Relaxed structures: ZrO2

Hydrostatic pressure was applied to ZrO2. The atoms and the lattice relaxed at each pressure.

ZrO2 (P21/c), relaxed in r2SCAN (VASP):
{"group": "P2_1/c", "cell": {"a": 5.156, "b": 5.229, "c": 5.332, "beta": 99.38}, "sites": [["O", "4e", 0.0504, 0.7426, 0.5218], ["O", "4e", 0.4306, 0.1663, 0.656], ["Zr", "4e", 0.2238, 0.0419, 0.2903]]}

ZrO2 (P21/c), relaxed in TM (VASP):
{"group": "P2_1/c", "cell": {"a": 5.117, "b": 5.275, "c": 5.272, "beta": 98.73}, "sites": [["O", "4e", 0.054, 0.7402, 0.5174], ["O", "4e", 0.4197, 0.1452, 0.6741], ["Zr", "4e", 0.2229, 0.0413, 0.2891]]}

ZrO2 (P21/c), relaxed in WC (SIESTA):
{"group": "P2_1/c", "cell": {"a": 5.137, "b": 5.232, "c": 5.293, "beta": 99.28}, "sites": [["O", "4e", 0.0521, 0.742, 0.5192], ["O", "4e", 0.4267, 0.1582, 0.6627], ["Zr", "4e", 0.2232, 0.0418, 0.29]]}

ZrO2 (P21/c), at 5 GPa, relaxed in r2SCAN (VASP):
{"group": "P2_1/c", "cell": {"a": 5.084, "b": 5.233, "c": 5.218, "beta": 98.63}, "sites": [["O", "4e", 0.0536, 0.7403, 0.5163], ["O", "4e", 0.4188, 0.1438, 0.6756], ["Zr", "4e", 0.2232, 0.0401, 0.2894]]}

ZrO2 (P21/c), at 5 GPa, relaxed in PBEsol (VASP):
{"group": "P2_1/c", "cell": {"a": 5.056, "b": 5.217, "c": 5.182, "beta": 98.71}, "sites": [["O", "4e", 0.0547, 0.7399, 0.5152], ["O", "4e", 0.4175, 0.1407, 0.6782], ["Zr", "4e", 0.2225, 0.0409, 0.2895]]}

ZrO2 (P21/c), at 5 GPa, relaxed in TM (VASP):
{"group": "P2_1/c", "cell": {"a": 5.04, "b": 5.271, "c": 5.145, "beta": 97.55}, "sites": [["O", "4e", 0.0557, 0.7386, 0.5124], ["O", "4e", 0.4087, 0.1264, 0.6913], ["Zr", "4e", 0.2237, 0.0387, 0.2864]]}

ZrO2 (P21/c), at 5 GPa, relaxed in WC (SIESTA):
{"group": "P2_1/c", "cell": {"a": 5.055, "b": 5.235, "c": 5.164, "beta": 98.18}, "sites": [["O", "4e", 0.0548, 0.7397, 0.5139], ["O", "4e", 0.4131, 0.134, 0.6837], ["Zr", "4e", 0.2235, 0.0394, 0.2882]]}

ZrO2 (P21/c), at 10 GPa, relaxed in r2SCAN (VASP):
{"group": "P2_1/c", "cell": {"a": 5.018, "b": 5.229, "c": 5.107, "beta": 97.59}, "sites": [["O", "4e", 0.055, 0.739, 0.5122], ["O", "4e", 0.4094, 0.1275, 0.6908], ["Zr", "4e", 0.2239, 0.0382, 0.2869]]}

ZrO2 (P21/c), at 10 GPa, relaxed in PBEsol (VASP):
{"group": "P2_1/c", "cell": {"a": 4.987, "b": 5.213, "c": 5.071, "beta": 97.58}, "sites": [["O", "4e", 0.0561, 0.7387, 0.5115], ["O", "4e", 0.4078, 0.1247, 0.6927], ["Zr", "4e", 0.2233, 0.039, 0.2867]]}

ZrO2 (P21/c), at 10 GPa, relaxed in TM (VASP):
{"group": "P2_1/c", "cell": {"a": 4.98, "b": 5.26, "c": 5.03, "beta": 96.26}, "sites": [["O", "4e", 0.0563, 0.7385, 0.5089], ["O", "4e", 0.4004, 0.1142, 0.7042], ["Zr", "4e", 0.2251, 0.0367, 0.2822]]}

ZrO2 (P21/c), at 10 GPa, relaxed in WC (SIESTA):
{"group": "P2_1/c", "cell": {"a": 4.988, "b": 5.228, "c": 5.045, "beta": 96.9}, "sites": [["O", "4e", 0.0558, 0.7388, 0.5099], ["O", "4e", 0.4033, 0.1188, 0.6983], ["Zr", "4e", 0.2249, 0.0374, 0.2845]]}

ZrO2 (P21/c), at 15 GPa, relaxed in r2SCAN (VASP):
{"group": "P2_1/c", "cell": {"a": 4.966, "b": 5.219, "c": 5.003, "beta": 96.45}, "sites": [["O", "4e", 0.0555, 0.7388, 0.5092], ["O", "4e", 0.4018, 0.1161, 0.7027], ["Zr", "4e", 0.2252, 0.0366, 0.2831]]}

ZrO2 (P21/c), at 15 GPa, relaxed in PBEsol (VASP):
{"group": "P2_1/c", "cell": {"a": 4.935, "b": 5.204, "c": 4.962, "beta": 96.33}, "sites": [["O", "4e", 0.0565, 0.7385, 0.5084], ["O", "4e", 0.3998, 0.1133, 0.7046], ["Zr", "4e", 0.2249, 0.0373, 0.2826]]}

ZrO2 (P21/c), at 15 GPa, relaxed in TM (VASP):
{"group": "P2_1/c", "cell": {"a": 4.945, "b": 5.246, "c": 4.899, "beta": 94.58}, "sites": [["O", "4e", 0.0555, 0.7401, 0.5055], ["O", "4e", 0.3927, 0.1042, 0.7179], ["Zr", "4e", 0.2277, 0.0346, 0.2751]]}

ZrO2 (P21/c), at 15 GPa, relaxed in WC (SIESTA):
{"group": "P2_1/c", "cell": {"a": 4.944, "b": 5.218, "c": 4.904, "beta": 95.08}, "sites": [["O", "4e", 0.055, 0.7396, 0.5062], ["O", "4e", 0.3941, 0.1062, 0.7135], ["Zr", "4e", 0.2276, 0.0351, 0.2776]]}
